TiNbSi3C5 (P3m1)

TiNbSi3C5 was modelled from TiMoSi3C5 (P3m1; itself made from SiC by substitution) by replacing Mo by Nb.

Method
We optimised the atoms and lattice with plane-wave r2SCAN in our DFT code, keeping the symmetry. For comparison we relaxed it with the hybrid HSE06 (our DFT code) and PBEsol (our DFT code).

Computing times, on virtual CPUs of a shared AMD EPYC server
Method | k-points | One run
r2SCAN (our DFT code) | 11×11×2 | 33 s on 1 CPU
PBEsol (our DFT code) | 11×11×2 | 22 s on 1 CPU
v2-sregTM (VASP) | 11×11×2 | not given
MS2 (GPAW) | 11×11×2 | not given
HSE06 (our DFT code) | 10×10×2 | 79 s on 2 CPUs
One run is the wall time to compute the 10-atom cell from scratch, at fixed geometry with those k-points, plus any analysis of its bands, orbitals and charges, which differs between methods.

The formation energy's elemental references include diamond-cubic C. HSE06 tends to make a metal's bands too wide and its moments too large, so a GGA is often nearer to measurement. The density of states is a broadened average over interpolated bands, and can be 20% or more from the value at the Fermi level itself.

Structure
{"space_group": "P3m1 (No. 156)", "abc_angstrom": [3.18, 3.18, 13.35], "angles": [90, 90, 120], "sites": [["C", "1a", 0, 0, 0.9383], ["C", "1c", 0.6667, 0.3333, 0.3518], ["C", "1b", 0.3333, 0.6667, 0.1651], ["C", "1a", 0, 0, 0.5385], ["C", "1b", 0.3333, 0.6667, 0.756], ["Si", "1a", 0, 0, 0.3971], ["Si", "1a", 0, 0, 0.7947], ["Si", "1c", 0.6667, 0.3333, 0.2087], ["Ti", "1b", 0.3333, 0.6667, 0.5962], ["Nb", "1b", 0.3333, 0.6667, 0.0037]]}

Properties
Property | r2SCAN | HSE06 | PBEsol
Formation energy (eV/atom) | −0.128 | −0.057 | −0.015
Volume per atom (Å³) | 11.69 | 11.60 | 11.58
Bulk modulus (GPa) | n/a | n/a | 198
Density of states at E_F (states/eV per atom) | 0.42 | 0.30 | 0.42
Highest phonon at Γ (cm⁻¹) | 807 | n/a | 792

It has no band gap in r2SCAN, and the states at the Fermi level are mainly Nb d and Ti d. It has none in HSE06 either.

Stability
At 0 K, r2SCAN finds no imaginary vibration at the zone centre.